MgRuIrGe (F-43m)

This crystal was modelled from MgRuIrSn (F-43m) by replacing Sn by Ge.

How was it computed?
r2SCAN: meta-GGA DFT (our DFT code), gave the structure
HSE06: hybrid DFT (our DFT code), relaxed for itself

Computing times, on virtual CPUs of a shared AMD EPYC server
Method | k-points | One run
r2SCAN (our DFT code) | 10×10×10 | 21 s on 1 CPU
TM (VASP) | 10×10×10 | not given
r2SCAN+SOC (our DFT code) | 10×10×10 | 35 s on 1 CPU
HSE06 (our DFT code) | 8×8×8 | 44 s on 2 CPUs
PBEsol+DMFT (w2dynamics) | 18×18×18 | not given
One run is the wall time to compute the 4-atom cell from scratch, at fixed geometry with those k-points, plus any analysis of its bands, orbitals and charges, which differs between methods. DMFT's k-points and times are for primitive cells, which can have fewer atoms, and one run covers its bands and all the iterations of its loop.

The plasma energy is the unscreened one, from the bands' slopes on the Fermi surface, which was sampled on a fine grid of its own, and not on the k-mesh. It is not the plasmon's energy, which is shifted by transitions between bands. Among metals that have been measured, Drude fits to optical data mostly come within 10% of such values for simple and noble metals. They are up to about 40% lower for transition metals and their compounds, and lower still for strongly correlated ones. Spin-orbit coupling can matter with Ir: in tests on metals with 5d elements, it lowered the plasma energy by 5% typically and 17% at most. The resistivity is only the part that phonons cause in a perfect, ordered crystal, by the Boltzmann equation with harmonic phonons and no thermal expansion. In tests, half of 74 compounds measured 1.1 to 2 times r2SCAN's value, or 1.2 to 2.1 times PBEsol's, in part from their defects. A quarter measured more, carbides often several times as much, and a few about a third less than was computed. Spin-orbit coupling is left out, and can matter with Ir: in tests with Ta, W, Re, Ir and Pt, leaving it out put the resistivity 4 to 36% low. HSE06 tends to make a metal's bands too wide and its moments too large, so a GGA is often nearer to measurement.

Where are the atoms?
The crystal is cubic (F-43m). Its primitive cell in POSCAR format:
MgRuIrGe
1.0
0 3.0273 3.0273
3.0273 0 3.0273
3.0273 3.0273 0
Mg Ru Ge Ir
1 1 1 1
Direct
0 0 0
0.75 0.75 0.75
0.5 0.5 0.5
0.25 0.25 0.25

What does the calculation predict?
Property | Method and value
Formation energy (eV/atom) | r2SCAN gives −0.335, HSE06 gives −0.480
Volume per atom (Å³) | r2SCAN gives 13.87, HSE06 gives 13.74
Resistivity from phonons at 300 K (mean over directions), in μΩ cm | r2SCAN gives 3.95
Drude plasma energy (mean over directions), in eV | r2SCAN gives 6.38

It has no band gap in r2SCAN, and the states at the Fermi level are mainly Ru d and Ir d. It has none in HSE06 either. Dynamical mean-field theory (PBEsol+DMFT in w2dynamics; U = 4.7 eV and J = 0.62 eV on Ru d) describes the paramagnet at 600 K. Such results depend on U and J. The paramagnet is a Fermi liquid. It has a mass enhancement of 1.1 and no large unscreened d moment.

What is known of its stability?
At 0 K, r2SCAN finds no imaginary vibration in a supercell of 256 atoms.